Relaxed structures: HfO2

Biaxial strain was applied to HfO2 in the (100) plane. Positive strain is tensile. The atoms and the rest of the lattice relaxed, so that the only stress is the imposed one.

HfO2 (Pnma), -0.75% biaxial strain in the (100) plane, relaxed in r2SCAN (VASP):
{"group": "Pnma", "cell": {"a": 5.55, "b": 3.275, "c": 6.39}, "sites": [["Hf", "4c", 0.2461, 0.75, 0.8887], ["O", "4c", 0.0252, 0.25, 0.6609], ["O", "4c", 0.1403, 0.25, 0.0739]]}

HfO2 (Pnma), -0.75% biaxial strain in the (100) plane, relaxed in PBE (VASP):
{"group": "Pnma", "cell": {"a": 5.584, "b": 3.306, "c": 6.455}, "sites": [["Hf", "4c", 0.2472, 0.75, 0.8899], ["O", "4c", 0.0236, 0.25, 0.6598], ["O", "4c", 0.14, 0.25, 0.0748]]}

HfO2 (Pnma), -1.5% biaxial strain in the (100) plane, relaxed in r2SCAN (VASP):
{"group": "Pnma", "cell": {"a": 5.582, "b": 3.25, "c": 6.342}, "sites": [["Hf", "4c", 0.2449, 0.75, 0.8867], ["O", "4c", 0.0275, 0.25, 0.6619], ["O", "4c", 0.1405, 0.25, 0.0725]]}

HfO2 (Pnma), -1.5% biaxial strain in the (100) plane, relaxed in PBE (VASP):
{"group": "Pnma", "cell": {"a": 5.617, "b": 3.281, "c": 6.406}, "sites": [["Hf", "4c", 0.2458, 0.75, 0.8879], ["O", "4c", 0.0261, 0.25, 0.6609], ["O", "4c", 0.1403, 0.25, 0.0733]]}

HfO2 (Pnma), -2.25% biaxial strain in the (100) plane, relaxed in r2SCAN (VASP):
{"group": "Pnma", "cell": {"a": 5.615, "b": 3.225, "c": 6.294}, "sites": [["Hf", "4c", 0.2438, 0.75, 0.885], ["O", "4c", 0.0296, 0.25, 0.6626], ["O", "4c", 0.1405, 0.25, 0.0713]]}

HfO2 (Pnma), -2.25% biaxial strain in the (100) plane, relaxed in PBE (VASP):
{"group": "Pnma", "cell": {"a": 5.651, "b": 3.257, "c": 6.357}, "sites": [["Hf", "4c", 0.2445, 0.75, 0.8859], ["O", "4c", 0.0286, 0.25, 0.6618], ["O", "4c", 0.1404, 0.25, 0.0719]]}

HfO2 (Pnma), -2.25% biaxial strain in the (100) plane, other dimensions held, relaxed in r2SCAN (VASP):
{"group": "Pnma", "cell": {"a": 5.518, "b": 3.225, "c": 6.294}, "sites": [["Hf", "4c", 0.2444, 0.75, 0.8853], ["O", "4c", 0.0281, 0.25, 0.6631], ["O", "4c", 0.1408, 0.25, 0.0718]]}

HfO2 (Pnma), -2.25% biaxial strain in the (100) plane, other dimensions held, relaxed in PBE (VASP):
{"group": "Pnma", "cell": {"a": 5.553, "b": 3.257, "c": 6.357}, "sites": [["Hf", "4c", 0.2451, 0.75, 0.8862], ["O", "4c", 0.027, 0.25, 0.6624], ["O", "4c", 0.1407, 0.25, 0.0725]]}
